Relaxed structures: Pb4Se3Te

One point defect at a time was put into Pb4Se3Te: Se vacancy (site 2 of 3); Te-on-Pb antisite (site 1 of 5); Se-on-Pb antisite (site 5 of 5). The perfect cell has 32 atoms. Its lattice was held, and the atoms relaxed.

Pb4Se3Te (C2/m), relaxed in HSE06:
{"group": "C2/m", "cell": {"a": 29.012, "b": 4.426, "c": 7.671, "beta": 95.07}, "sites": [["Pb", "2a", 0, 0, 0], ["Pb", "2d", 0, 0.5, 0.5], ["Pb", "4i", 0.1268, 0, 0.3622], ["Pb", "4i", 0.1309, 0.5, 0.8895], ["Pb", "4i", 0.2484, 0, 0.7417], ["Se", "4i", 0.0629, 0.5, 0.1864], ["Se", "4i", 0.1873, 0.5, 0.5596], ["Se", "4i", 0.1915, 0, 0.0663], ["Te", "4i", 0.0661, 0, 0.6896]]}

Pb4Se3Te (started in C2/m), relaxed in PBEsol:
{"group": "P-1", "cell": {"a": 4.378, "b": 7.574, "c": 14.509, "alpha": 95.05, "beta": 98.68, "gamma": 90.0}, "sites": [["Pb", "1a", 0, 0, 0], ["Pb", "1e", 0.5, 0.5, 0], ["Pb", "2i", 0.127, 0.3611, 0.2536], ["Pb", "2i", 0.2483, 0.7408, 0.4963], ["Pb", "2i", 0.3687, 0.1093, 0.7375], ["Se", "2i", 0.192, 0.0668, 0.3842], ["Se", "2i", 0.3131, 0.4409, 0.6264], ["Se", "2i", 0.4373, 0.8138, 0.8746], ["Te", "2i", 0.0664, 0.6899, 0.1329]]}

Pb4Se3Te (started in C2/m), relaxed in r2SCAN:
{"group": "P-1", "cell": {"a": 4.435, "b": 7.677, "c": 14.693, "alpha": 95.04, "beta": 98.68, "gamma": 90.0}, "sites": [["Pb", "1a", 0, 0, 0], ["Pb", "1e", 0.5, 0.5, 0], ["Pb", "2i", 0.1269, 0.3619, 0.2536], ["Pb", "2i", 0.2484, 0.7416, 0.4966], ["Pb", "2i", 0.3689, 0.1102, 0.7378], ["Se", "2i", 0.1916, 0.0666, 0.3833], ["Se", "2i", 0.3127, 0.4407, 0.6255], ["Se", "2i", 0.4371, 0.8137, 0.8742], ["Te", "2i", 0.0662, 0.6898, 0.1324]]}

Pb4Se3Te (started in C2/m), relaxed in r2SCAN+rVV10:
{"group": "P-1", "cell": {"a": 4.408, "b": 7.625, "c": 14.603, "alpha": 95.06, "beta": 98.68, "gamma": 90.0}, "sites": [["Pb", "1a", 0, 0, 0], ["Pb", "1e", 0.5, 0.5, 0], ["Pb", "2i", 0.1269, 0.3615, 0.2536], ["Pb", "2i", 0.2483, 0.7412, 0.4964], ["Pb", "2i", 0.3687, 0.1097, 0.7375], ["Se", "2i", 0.192, 0.0668, 0.384], ["Se", "2i", 0.313, 0.4409, 0.6261], ["Se", "2i", 0.4372, 0.8138, 0.8745], ["Te", "2i", 0.0663, 0.6899, 0.1327]]}

A neutral Se vacancy (site 2 of 3) in Pb4Se3Te (C2/m), 32-atom cell, relaxed in HSE06:
31
Lattice="-0.6763 -4.4263 7.6408 0.6763 -4.4263 -7.6408 14.5058 2.2132 -0.003" pbc="T T T"
Pb 7.935 -2.239 -5.772
Te 13.081 -2.223 -5.285
Pb 4.031 -4.604 -4.87
Se 9.459 -4.398 -4.316
Pb 14.783 0.015 -3.734
Pb 11.056 -2.179 -2.77
Te 2.198 -4.388 -2.355
Pb 7.22 -4.147 -1.914
Pb 7.226 -0.268 -1.919
Se 12.796 0.01 -1.477
Se 12.796 -4.432 -1.4
Pb 4.225 -2.22 -1.043
Pb 3.813 -6.63 -0.773
Se 8.973 -2.211 -0.549
Se 8.995 -6.636 -0.44
Pb 14.478 -6.537 -0.03
Pb 14.469 -2.338 -0.02
Se 5.558 -4.404 0.483
Se 5.561 -0.013 0.498
Pb 10.62 -4.477 0.86
Pb 10.573 0.048 0.912
Se 1.672 -6.639 1.36
Se 1.691 -2.206 1.489
Pb 7.097 -2.203 2.085
Te 12.423 -2.197 2.4
Pb 3.359 -4.232 2.755
Se 8.79 -4.448 3.368
Pb -0.254 -2.227 3.797
Se 5.013 -2.213 4.221
Pb 10.399 -2.288 4.846
Te 1.523 -4.456 5.269

A neutral Se vacancy (site 2 of 3) in Pb4Se3Te (C2/m), 32-atom cell, relaxed in PBEsol:
31
Lattice="-0.671 -4.3777 7.5445 0.671 -4.3777 -7.5445 14.3425 2.1888 -0.0074" pbc="T T T"
Pb 7.67 -2.204 -5.534
Te 12.911 -2.193 -5.218
Pb 4.098 -4.372 -4.811
Se 9.361 -4.374 -4.222
Pb 10.941 -2.184 -2.73
Te 2.147 -4.369 -2.337
Pb 7.23 -4.308 -1.999
Pb 7.24 -0.074 -1.977
Se 12.673 -4.378 -1.406
Se 12.678 0.002 -1.412
Pb 3.849 -6.565 -0.818
Pb 3.897 -2.193 -0.844
Se 8.744 -6.575 -0.516
Se 8.879 -2.187 -0.515
Pb 14.335 -6.544 -0.029
Pb 14.338 -2.192 -0.009
Se 5.488 -4.383 0.503
Se 5.486 0 0.51
Pb 10.463 -4.399 0.823
Pb 10.479 0.016 0.806
Se 1.701 -6.571 1.403
Se 1.804 -2.179 1.406
Pb 7.049 -2.19 1.967
Te 12.222 -2.188 2.335
Pb 3.406 -4.35 2.703
Se 8.682 -4.384 3.333
Pb -0.329 -6.563 3.768
Pb -0.334 -2.194 3.78
Se 5.003 -2.191 4.22
Pb 10.239 -2.197 4.825
Te 1.476 -4.39 5.203

A neutral Se vacancy (site 2 of 3) in Pb4Se3Te (C2/m), 32-atom cell, relaxed in r2SCAN:
31
Lattice="-0.6791 -4.4345 7.6472 0.6791 -4.4345 -7.6472 14.5252 2.2173 -0.0067" pbc="T T T"
Pb 7.926 -2.237 -5.767
Te 13.098 -2.228 -5.296
Pb 4.049 -4.596 -4.88
Se 9.476 -4.411 -4.313
Pb 14.808 0.013 -3.741
Pb 11.069 -2.189 -2.768
Te 2.203 -4.399 -2.356
Pb 7.228 -4.165 -1.937
Pb 7.232 -0.261 -1.943
Se 12.821 0.008 -1.471
Se 12.811 -4.439 -1.403
Pb 4.224 -2.223 -1.056
Pb 3.827 -6.645 -0.767
Se 8.984 -2.217 -0.555
Se 8.992 -6.649 -0.444
Pb 14.497 -6.558 -0.034
Pb 14.49 -2.326 -0.021
Se 5.571 -4.415 0.482
Se 5.569 -0.012 0.498
Pb 10.62 -4.481 0.854
Pb 10.582 0.044 0.903
Se 1.685 -6.654 1.37
Se 1.71 -2.21 1.483
Pb 7.109 -2.21 2.086
Te 12.431 -2.202 2.399
Pb 3.375 -4.255 2.755
Se 8.796 -4.453 3.374
Pb -0.26 -2.229 3.797
Se 5.034 -2.219 4.23
Pb 10.398 -2.277 4.859
Te 1.527 -4.464 5.273

A neutral Se vacancy (site 2 of 3) in Pb4Se3Te (C2/m), 32-atom cell, relaxed in r2SCAN+rVV10:
31
Lattice="-0.6759 -4.4075 7.5953 0.6759 -4.4075 -7.5953 14.4359 2.2038 -0.0084" pbc="T T T"
Pb 7.818 -2.209 -5.669
Te 13.005 -2.22 -5.247
Pb 4.049 -4.505 -4.854
Se 9.411 -4.393 -4.254
Pb 14.755 0.009 -3.772
Pb 11.011 -2.189 -2.742
Te 2.179 -4.378 -2.33
Pb 7.212 -4.215 -1.972
Pb 7.215 -0.19 -1.972
Se 12.723 -4.415 -1.393
Se 12.744 0.003 -1.427
Pb 4.177 -2.208 -1.074
Pb 3.845 -6.608 -0.793
Se 8.883 -6.612 -0.462
Se 8.92 -2.208 -0.526
Pb 14.419 -6.555 -0.027
Pb 14.403 -2.246 -0.018
Se 5.528 -4.396 0.493
Se 5.521 -0.015 0.506
Pb 10.55 -4.443 0.832
Pb 10.525 0.034 0.849
Se 1.683 -6.617 1.405
Se 1.719 -2.201 1.45
Pb 7.081 -2.201 2.032
Te 12.33 -2.191 2.381
Pb 3.38 -4.288 2.73
Se 8.725 -4.427 3.365
Pb -0.255 -2.213 3.761
Se 5.013 -2.209 4.243
Pb 10.318 -2.218 4.844
Te 1.509 -4.441 5.251

A neutral Te-on-Pb antisite (site 1 of 5) in Pb4Se3Te (C2/m), 32-atom cell, relaxed in HSE06:
32
Lattice="-0.6763 -4.4263 7.6408 0.6763 -4.4263 -7.6408 14.5058 2.2132 -0.003" pbc="T T T"
Pb 0.846 -4.347 -7.51
Te 12.861 -2.21 -5.088
Pb 4.207 -4.388 -4.826
Se 9.445 -4.399 -4.292
Pb 14.727 -4.492 -3.633
Se 5.751 -2.294 -3.392
Te 11.242 -2.081 -2.747
Te 2.086 -4.433 -2.448
Pb 7.431 -4.341 -1.993
Se 12.609 -0.2 -1.568
Se 13.001 -4.803 -1.282
Pb 3.957 -6.606 -0.913
Pb 3.838 -2.241 -0.779
Se 9.002 -2.162 -0.589
Se 8.981 -6.67 -0.55
Pb 0.065 -4.455 0.036
Se 5.444 0.082 0.374
Se 5.486 -4.45 0.48
Pb 10.56 -4.378 0.887
Pb 10.53 -0.004 0.898
Se 1.652 -6.666 1.434
Se 1.779 -2.421 1.431
Pb 7.158 -2.131 1.913
Pb 7.136 -6.574 1.993
Te 12.36 -2.223 2.314
Pb 3.509 -4.328 2.785
Se 8.621 -4.213 3.142
Pb -0.27 -6.625 3.767
Se 5.029 -2.189 4.248
Pb 10.391 -2.196 4.861
Te 1.404 -4.476 5.32
Pb 6.751 -4.384 5.681

A neutral Te-on-Pb antisite (site 1 of 5) in Pb4Se3Te (C2/m), 32-atom cell, relaxed in PBEsol:
32
Lattice="-0.671 -4.3777 7.5445 0.671 -4.3777 -7.5445 14.3425 2.1888 -0.0074" pbc="T T T"
Pb 0.725 -4.359 -7.451
Pb 7.736 -2.146 -5.579
Te 12.77 -2.195 -5.065
Pb 4.084 -4.391 -4.84
Se 9.431 -4.256 -4.138
Pb 14.667 -4.4 -3.722
Se 5.66 -2.213 -3.313
Te 10.931 -2.202 -2.743
Te 2.115 -4.35 -2.36
Pb 7.297 -4.355 -1.97
Se 12.485 -0.21 -1.515
Se 12.832 -4.607 -1.289
Pb 3.858 -6.544 -0.84
Pb 3.839 -2.184 -0.796
Se 8.961 -2.164 -0.644
Se 8.876 -6.566 -0.508
Pb 14.323 -2.254 -0.035
Se 5.447 0.097 0.44
Se 5.479 -4.342 0.529
Pb 10.51 -4.364 0.793
Pb 10.489 0.002 0.803
Se 1.647 -6.6 1.415
Se 1.724 -2.295 1.457
Pb 7.04 -2.157 1.915
Te 12.231 -2.179 2.324
Pb 3.404 -4.354 2.745
Se 8.588 -4.175 3.181
Pb -0.33 -6.561 3.764
Se 5.002 -2.171 4.179
Pb 10.266 -2.196 4.8
Te 1.414 -4.39 5.268
Pb 6.647 -4.359 5.533

A neutral Te-on-Pb antisite (site 1 of 5) in Pb4Se3Te (C2/m), 32-atom cell, relaxed in r2SCAN:
32
Lattice="-0.6791 -4.4345 7.6472 0.6791 -4.4345 -7.6472 14.5252 2.2173 -0.0067" pbc="T T T"
Pb 0.853 -4.376 -7.502
Te 12.887 -2.217 -5.111
Pb 4.211 -4.39 -4.842
Se 9.458 -4.406 -4.288
Pb 14.747 -4.502 -3.647
Se 5.753 -2.304 -3.401
Te 11.254 -2.076 -2.72
Te 2.086 -4.447 -2.456
Pb 7.444 -4.346 -1.988
Se 12.643 -0.176 -1.55
Se 13.014 -4.836 -1.283
Pb 3.963 -6.612 -0.911
Pb 3.848 -2.243 -0.782
Se 8.982 -6.687 -0.558
Se 9.014 -2.165 -0.601
Pb 0.055 -4.461 0.027
Se 5.449 0.077 0.366
Se 5.495 -4.46 0.476
Pb 10.577 -4.391 0.875
Pb 10.552 0.011 0.907
Se 1.66 -6.675 1.428
Se 1.772 -2.439 1.43
Pb 7.161 -2.119 1.925
Pb 7.149 -6.579 1.998
Te 12.366 -2.233 2.308
Pb 3.519 -4.341 2.793
Se 8.62 -4.222 3.134
Pb -0.268 -6.635 3.766
Se 5.039 -2.19 4.241
Pb 10.409 -2.199 4.874
Te 1.407 -4.487 5.318
Pb 6.759 -4.386 5.673

A neutral Te-on-Pb antisite (site 1 of 5) in Pb4Se3Te (C2/m), 32-atom cell, relaxed in r2SCAN+rVV10:
32
Lattice="-0.6759 -4.4075 7.5953 0.6759 -4.4075 -7.5953 14.4359 2.2038 -0.0084" pbc="T T T"
Pb 0.81 -4.366 -7.454
Te 12.82 -2.207 -5.082
Pb 4.149 -4.394 -4.846
Se 9.439 -4.336 -4.214
Pb 14.719 -4.456 -3.695
Se 5.703 -2.269 -3.348
Te 11.1 -2.136 -2.731
Te 2.093 -4.399 -2.407
Pb 7.38 -4.347 -1.985
Se 12.546 -0.21 -1.536
Se 12.948 -4.754 -1.271
Pb 3.925 -6.57 -0.885
Pb 3.854 -2.214 -0.792
Se 8.966 -2.161 -0.606
Se 8.923 -6.634 -0.53
Pb 0.004 -4.464 -0.011
Se 5.44 0.099 0.397
Se 5.486 -4.402 0.51
Pb 10.557 -4.381 0.812
Pb 10.517 0.005 0.85
Se 1.652 -6.639 1.433
Se 1.746 -2.389 1.459
Pb 7.11 -2.118 1.911
Pb 7.119 -6.547 1.979
Te 12.294 -2.211 2.315
Pb 3.471 -4.342 2.773
Se 8.594 -4.174 3.138
Pb -0.293 -6.595 3.763
Se 5.014 -2.18 4.219
Pb 10.331 -2.191 4.823
Te 1.408 -4.442 5.305
Pb 6.713 -4.378 5.582

A neutral Se-on-Pb antisite (site 5 of 5) in Pb4Se3Te (C2/m), 32-atom cell, relaxed in HSE06:
32
Lattice="-0.6763 -4.4263 7.6408 0.6763 -4.4263 -7.6408 14.5058 2.2132 -0.003" pbc="T T T"
Pb 7.813 -2.221 -5.668
Te 13.248 -1.968 -5.095
Pb 4.069 -4.391 -4.937
Se 9.388 -4.444 -4.174
Se 0.338 -2.213 -3.82
Se 5.739 -2.231 -3.34
Pb 11.117 -2.172 -2.686
Te 1.933 -4.183 -2.561
Pb 7.345 -4.442 -2.042
Se 12.808 -4.422 -1.422
Se 12.606 -0.001 -1.163
Pb 3.875 -6.628 -0.878
Pb 3.855 -2.217 -0.893
Se 9.053 -2.14 -0.466
Se 9.048 -6.712 -0.412
Pb 0 -4.426 0
Pb 0 0 0
Se 5.458 0.072 0.409
Se 5.453 -4.5 0.463
Pb 10.651 -4.422 0.89
Pb 10.631 -0.012 0.875
Se 1.9 -6.638 1.16
Se 1.698 -2.218 1.419
Pb 7.161 -2.197 2.039
Te 12.573 -2.457 2.557
Pb 3.389 -4.468 2.683
Se 8.767 -4.408 3.337
Pb -0.338 -2.213 3.82
Se 5.118 -2.196 4.171
Pb 10.437 -2.249 4.934
Te 1.258 -4.671 5.092
Pb 6.693 -4.418 5.665

A neutral Se-on-Pb antisite (site 5 of 5) in Pb4Se3Te (C2/m), 32-atom cell, relaxed in PBEsol:
32
Lattice="-0.671 -4.3777 7.5445 0.671 -4.3777 -7.5445 14.3425 2.1888 -0.0074" pbc="T T T"
Pb 7.728 -2.206 -5.577
Te 13.068 -1.967 -5.048
Pb 4.037 -4.34 -4.877
Se 9.324 -4.389 -4.141
Se 0.335 -2.189 -3.772
Se 5.664 -2.204 -3.3
Pb 10.973 -2.149 -2.673
Te 1.939 -4.155 -2.512
Pb 7.282 -4.399 -1.986
Se 12.667 -4.374 -1.41
Se 12.5 -0.002 -1.186
Pb 3.801 -6.552 -0.89
Pb 3.826 -2.196 -0.848
Se 8.911 -2.127 -0.461
Se 8.926 -6.632 -0.419
Pb 0 -4.378 0
Pb 0 0 0
Se 5.416 0.066 0.412
Se 5.431 -4.439 0.453
Pb 10.517 -4.371 0.841
Pb 10.542 -0.015 0.882
Se 1.842 -6.565 1.179
Se 1.676 -2.192 1.402
Pb 7.06 -2.167 1.979
Te 12.403 -2.411 2.505
Pb 3.369 -4.417 2.666
Se 8.678 -4.363 3.293
Pb -0.335 -2.189 3.772
Se 5.019 -2.177 4.133
Pb 10.305 -2.227 4.869
Te 1.274 -4.6 5.041
Pb 6.614 -4.36 5.57

A neutral Se-on-Pb antisite (site 5 of 5) in Pb4Se3Te (C2/m), 32-atom cell, relaxed in r2SCAN:
32
Lattice="-0.6791 -4.4345 7.6472 0.6791 -4.4345 -7.6472 14.5252 2.2173 -0.0067" pbc="T T T"
Pb 7.83 -2.227 -5.666
Te 13.25 -1.989 -5.112
Pb 4.075 -4.397 -4.946
Se 9.406 -4.45 -4.179
Se 0.34 -2.217 -3.824
Se 5.747 -2.235 -3.344
Pb 11.131 -2.176 -2.693
Te 1.952 -4.206 -2.553
Pb 7.356 -4.451 -2.039
Se 12.824 -4.43 -1.426
Se 12.62 -0.001 -1.162
Pb 3.889 -6.639 -0.883
Pb 3.87 -2.222 -0.886
Se 9.052 -2.149 -0.47
Se 9.052 -6.722 -0.417
Pb 0 -4.435 0
Pb 0 0 0
Se 5.473 0.07 0.41
Se 5.473 -4.503 0.463
Pb 10.656 -4.43 0.88
Pb 10.636 -0.013 0.877
Se 1.905 -6.651 1.155
Se 1.701 -2.222 1.419
Pb 7.17 -2.201 2.032
Te 12.573 -2.446 2.546
Pb 3.395 -4.476 2.687
Se 8.779 -4.417 3.337
Pb -0.34 -2.217 3.824
Se 5.119 -2.202 4.172
Pb 10.45 -2.254 4.939
Te 1.275 -4.663 5.106
Pb 6.696 -4.425 5.659

A neutral Se-on-Pb antisite (site 5 of 5) in Pb4Se3Te (C2/m), 32-atom cell, relaxed in r2SCAN+rVV10:
32
Lattice="-0.6759 -4.4075 7.5953 0.6759 -4.4075 -7.5953 14.4359 2.2038 -0.0084" pbc="T T T"
Pb 7.78 -2.218 -5.621
Te 13.157 -1.983 -5.085
Pb 4.057 -4.369 -4.912
Se 9.364 -4.422 -4.154
Se 0.338 -2.204 -3.798
Se 5.707 -2.221 -3.321
Pb 11.054 -2.162 -2.686
Te 1.951 -4.187 -2.53
Pb 7.322 -4.426 -2.006
Se 12.748 -4.403 -1.42
Se 12.555 -0.002 -1.163
Pb 3.845 -6.597 -0.899
Pb 3.851 -2.21 -0.865
Se 8.983 -2.137 -0.469
Se 8.989 -6.681 -0.417
Pb 0 -4.408 0
Pb 0 0 0
Se 5.447 0.07 0.408
Se 5.453 -4.474 0.46
Pb 10.585 -4.402 0.857
Pb 10.591 -0.014 0.89
Se 1.881 -6.61 1.155
Se 1.688 -2.208 1.411
Pb 7.114 -2.185 1.998
Te 12.485 -2.424 2.522
Pb 3.382 -4.449 2.677
Se 8.729 -4.39 3.313
Pb -0.338 -2.204 3.798
Se 5.072 -2.189 4.145
Pb 10.379 -2.243 4.904
Te 1.278 -4.628 5.077
Pb 6.656 -4.393 5.613
